Computed properties of Cr2AlB (P63/mmc)

Cr2AlB was modelled from Cr2AlC (P63/mmc) by replacing C by B.

How was it computed?
r2SCAN: meta-GGA DFT (VASP), gave the structure
PBEsol: plane-wave DFT (VASP), relaxed for itself
MACE-MPA-0: machine-learned potential, relaxed for itself
LAK: meta-GGA DFT (VASP), at the r2SCAN geometry

Computing times, on virtual CPUs of a shared Intel Xeon server
Method | k-points | One run
r2SCAN (VASP) | 16×16×3 | 2.7 min on 1 CPU
PBEsol (VASP) | 16×16×3 | 85 s on 1 CPU
LAK (VASP) | 16×16×3 | 4.1 min on 1 CPU
MACE-MPA-0 | n/a | under 1 s on 1 CPU
One run is the wall time to compute the 8-atom cell from scratch, at fixed geometry with those k-points, plus any analysis of its bands, orbitals and charges, which differs between methods.

The properties listed below are for a state with no moment on Cr. The density of states is a broadened average over interpolated bands, and can be 20% or more from the value at the Fermi level itself.

Where are the atoms?
The crystal is hexagonal (P63/mmc). Its primitive cell in extended XYZ format, in Å:
8
Lattice="1.4367 -2.4884 0 1.4367 2.4884 0 0 0 12.5808" pbc="T T T"
B 0 0 6.29
B 0 0 0
Al 1.437 -0.829 3.145
Al 1.437 0.829 9.436
Cr 1.437 0.829 5.163
Cr 1.437 -0.829 11.453
Cr 1.437 -0.829 7.418
Cr 1.437 0.829 1.128

What does the calculation predict?
Property | Method and value
Formation energy (eV/atom) | r2SCAN gives 0.025, PBEsol gives −0.129, MACE-MPA-0 gives −0.124
Volume per atom (Å³) | r2SCAN gives 11.24, PBEsol gives 11.13, MACE-MPA-0 gives 11.52
Bulk modulus (GPa) | MACE-MPA-0 gives 189
Density of states at E_F (states/eV per atom) | r2SCAN gives 0.79, PBEsol gives 0.88, LAK gives 0.71

It has no band gap in r2SCAN, and the states at the Fermi level are mainly Cr d.

What is known of its stability?
At 0 K, MACE-MPA-0 finds no imaginary vibration in a supercell of 32 atoms. In r2SCAN it is unstable against its elements.